Relaxed structures: MgAu8Al2

One point defect at a time was put into MgAu8Al2: Al vacancy; Al-on-Au antisite (13-fold site); Mg interstitial. The perfect cell has 33 atoms. Its lattice was held, and the atoms relaxed.

MgAu8Al2 (P-1), relaxed in r2SCAN:
{"group": "P-1", "cell": {"a": 4.861, "b": 6.026, "c": 7.444, "alpha": 108.91, "beta": 105.79, "gamma": 98.73}, "sites": [["Al", "2i", 0.2645, 0.3763, 0.6821], ["Au", "2i", 0.1848, 0.965, 0.3811], ["Au", "2i", 0.2153, 0.4518, 0.3418], ["Au", "2i", 0.2985, 0.6462, 0.0444], ["Au", "2i", 0.3683, 0.8555, 0.7593], ["Mg", "1a", 0, 0, 0]]}

MgAu8Al2 (P-1), relaxed in PBEsol:
{"group": "P-1", "cell": {"a": 4.845, "b": 5.893, "c": 7.397, "alpha": 108.04, "beta": 105.82, "gamma": 98.32}, "sites": [["Al", "2i", 0.2665, 0.3718, 0.6832], ["Au", "2i", 0.1904, 0.9631, 0.3823], ["Au", "2i", 0.2179, 0.4502, 0.3428], ["Au", "2i", 0.2928, 0.6428, 0.0404], ["Au", "2i", 0.3604, 0.86, 0.7567], ["Mg", "1a", 0, 0, 0]]}

A neutral Al vacancy in MgAu8Al2 (P-1), 33-atom cell, relaxed in r2SCAN:
32
Lattice="2.8048 -2.7554 6.6249 -2.9009 3.2668 6.5995 -8.8751 -5.8535 0.028" pbc="T T T"
Au -3.223 -2.182 0.265
Al -6.547 -3.082 2.154
Au -4.075 -4.151 2.277
Au -8.943 -4.164 2.439
Au -4.758 -1.212 2.481
Au 0.109 -1.142 2.603
Au -2.199 -1.336 4.131
Au -7.003 -1.414 4.166
Au -2.781 1.501 4.311
Au -6.89 -4.467 4.406
Al -4.455 -5.521 4.523
Au -9.324 -2.876 5.048
Au 0.311 -2.897 4.967
Au -4.479 -2.836 5.097
Au -7.709 -6.406 6.295
Au -3.694 -0.355 6.352
Mg -2.02 -2.618 6.611
Mg -2.909 3.216 6.594
Mg -6.971 -2.72 6.655
Au -1.189 0.956 6.792
Au -5.276 -4.925 6.93
Au 0.409 -2.544 8.226
Au -9.373 -2.444 8.188
Au -4.497 -2.419 8.18
Al -8.509 -5.743 8.691
Al -4.552 0.284 8.761
Au -2.101 -0.889 8.854
Au -6.715 -3.942 9.186
Au -9.119 -4.114 10.687
Au -4.936 -1.177 10.958
Al -2.441 -2.288 11.089
Au -5.775 -3.143 12.96

A neutral Al vacancy in MgAu8Al2 (P-1), 33-atom cell, relaxed in PBEsol:
32
Lattice="2.7981 -2.6413 6.622 -2.8611 3.2266 6.6223 -8.8757 -5.7729 -0.0301" pbc="T T T"
Au -3.244 -2.187 0.221
Al -6.552 -3.015 2.117
Au -4.055 -4.093 2.252
Au -8.953 -4.091 2.41
Au -4.696 -1.229 2.491
Au 0.146 -1.105 2.632
Au -2.189 -1.284 4.133
Au -2.745 1.492 4.29
Au -6.911 -4.366 4.356
Al -4.459 -5.414 4.499
Au -9.327 -2.776 4.998
Au 0.306 -2.819 4.958
Au -4.512 -2.738 5.052
Au -7.729 -6.266 6.236
Au -3.664 -0.34 6.381
Mg -11.716 -2.562 6.605
Mg -6.926 -2.625 6.611
Mg -2.001 -2.539 6.612
Au -1.208 0.965 6.752
Au -5.314 -4.827 6.876
Au 0.442 -2.47 8.218
Au -9.283 -2.434 8.173
Au -4.418 -2.393 8.2
Al -8.515 -5.557 8.604
Al -4.522 0.347 8.757
Au -2.068 -0.821 8.873
Au -6.68 -3.829 9.162
Au -9.102 -4 10.653
Au -4.219 -3.994 10.732
Au -4.913 -1.085 10.958
Al -2.387 -2.219 11.091
Au -5.739 -3.007 12.974

A neutral Al-on-Au antisite (13-fold site) in MgAu8Al2 (P-1), 33-atom cell, relaxed in r2SCAN:
33
Lattice="2.8048 -2.7554 6.6249 -2.9009 3.2668 6.5995 -8.8751 -5.8535 0.028" pbc="T T T"
Mg -0.186 -0.132 0.108
Au -3.202 -2.222 0.279
Al -6.512 -3.053 2.113
Au -4.043 -4.099 2.295
Au 0.271 -1.411 2.502
Au -4.759 -1.218 2.511
Au -2.214 -1.517 4.037
Au -2.742 1.516 4.271
Al -0.377 0.178 4.429
Al -4.498 -5.411 4.544
Au -6.981 -4.326 4.455
Al -9.449 -2.659 4.842
Au 0.348 -2.942 5.027
Au -4.502 -2.838 5.09
Au -3.587 -0.389 6.335
Au -7.708 -6.376 6.383
Mg -2.056 -2.733 6.601
Au -1.063 1.308 6.643
Mg -6.841 -2.553 6.689
Au -5.287 -4.899 6.961
Au -4.441 -2.485 8.218
Au 0.332 -2.51 8.23
Au -9.323 -2.386 8.35
Al -8.649 -5.593 8.659
Al -4.51 0.131 8.689
Au -2.073 -0.98 8.869
Au -6.208 -6.796 9.026
Au -6.775 -3.847 9.185
Au -4.28 -4.186 10.759
Au -9.005 -4.143 10.88
Au -4.896 -1.262 10.991
Al -2.421 -2.349 11.158
Au -5.902 -3.293 12.909

A neutral Al-on-Au antisite (13-fold site) in MgAu8Al2 (P-1), 33-atom cell, relaxed in PBEsol:
33
Lattice="2.7981 -2.6413 6.622 -2.8611 3.2266 6.6223 -8.8757 -5.7729 -0.0301" pbc="T T T"
Au -3.204 -2.168 0.209
Al -6.539 -2.992 2.115
Au -8.959 -4.096 2.316
Au -4.033 -4.001 2.273
Au 0.298 -1.325 2.458
Au -4.745 -1.204 2.49
Au -2.27 -1.443 4.022
Au -2.662 1.488 4.241
Au -7.012 -4.235 4.437
Al -4.507 -5.297 4.516
Al -0.33 0.116 4.481
Au 0.26 -2.774 4.927
Al -9.412 -2.567 4.904
Au -4.556 -2.722 5.06
Au -7.646 -6.272 6.373
Au -3.555 -0.322 6.355
Mg -2.08 -2.646 6.58
Mg -3.215 2.89 6.636
Mg -6.799 -2.465 6.696
Au -1.041 1.282 6.656
Au -5.296 -4.775 6.922
Au -4.392 -2.404 8.228
Au -9.204 -2.357 8.308
Au 0.345 -2.438 8.257
Al -8.585 -5.438 8.61
Al -4.481 0.221 8.688
Au -2.022 -0.893 8.851
Au -6.699 -3.779 9.2
Au -8.991 -4.028 10.827
Au -4.276 -4.015 10.753
Au -4.887 -1.163 10.963
Al -2.37 -2.235 11.128
Au -5.811 -3.077 12.946

A neutral Mg interstitial in MgAu8Al2 (P-1), 33-atom cell, relaxed in r2SCAN:
34
Lattice="2.8048 -2.7554 6.6249 -2.9009 3.2668 6.5995 -8.8751 -5.8535 0.028" pbc="T T T"
Al -6.511 -3.293 2.143
Au 0.207 -1.191 2.234
Au -4.008 -4.181 2.306
Au -4.756 -1.343 2.365
Au -9.058 -4.021 2.619
Au -2.286 -1.508 3.866
Au -6.968 -1.523 4.087
Au -2.637 1.398 4.074
Au -6.884 -4.479 4.45
Al -0.32 0.041 4.436
Al -4.434 -5.614 4.62
Au 0.17 -2.779 4.66
Au -4.433 -2.99 4.912
Mg -9.305 -2.787 5.05
Au -3.726 -0.549 6.174
Mg -3.69 2.328 6.329
Au -7.699 -6.461 6.373
Mg -2.029 -2.74 6.496
Mg -6.461 -2.379 6.641
Au -1.248 0.936 6.63
Au -6.049 1.042 6.739
Au -5.201 -7.553 6.823
Au -5.13 -4.768 6.985
Au -8.917 -2.817 8.145
Au 0.29 -2.554 8.117
Au -4.25 -2.471 8.295
Al -8.516 -5.548 8.6
Al -4.462 0.131 8.587
Au -1.97 -0.892 8.771
Au -6.585 -3.891 9.239
Au -9.047 -4.23 10.759
Al -2.401 -2.33 10.934
Au -4.886 -1.309 10.914
Au -5.58 -3.184 12.963

A neutral Mg interstitial in MgAu8Al2 (P-1), 33-atom cell, relaxed in PBEsol:
34
Lattice="2.7981 -2.6413 6.622 -2.8611 3.2266 6.6223 -8.8757 -5.7729 -0.0301" pbc="T T T"
Al -6.525 -3.212 2.113
Au 0.251 -1.14 2.209
Au -4.006 -4.099 2.286
Au -4.72 -1.326 2.357
Au -9.042 -3.985 2.541
Au -2.298 -1.47 3.885
Au -6.975 -1.464 4.055
Au -2.604 1.394 4.088
Au -6.904 -4.373 4.427
Al -0.298 0.022 4.438
Al -4.45 -5.499 4.591
Au 0.168 -2.715 4.605
Au -4.472 -2.896 4.861
Mg -9.251 -2.749 5.006
Au -3.684 -0.532 6.209
Au -7.696 -6.35 6.334
Mg -3.662 2.308 6.336
Mg -1.994 -2.658 6.487
Mg -6.407 -2.23 6.618
Au -1.231 0.933 6.627
Au -5.197 -7.382 6.73
Au -6.011 1.017 6.735
Au -5.182 -4.632 6.939
Au -8.87 -2.732 8.097
Au 0.359 -2.491 8.17
Au -4.223 -2.413 8.297
Al -8.507 -5.4 8.543
Al -4.418 0.189 8.608
Au -1.93 -0.869 8.764
Au -6.57 -3.78 9.22
Au -9.054 -4.091 10.702
Al -2.354 -2.256 10.947
Au -4.868 -1.23 10.907
Au -5.564 -3.012 12.977
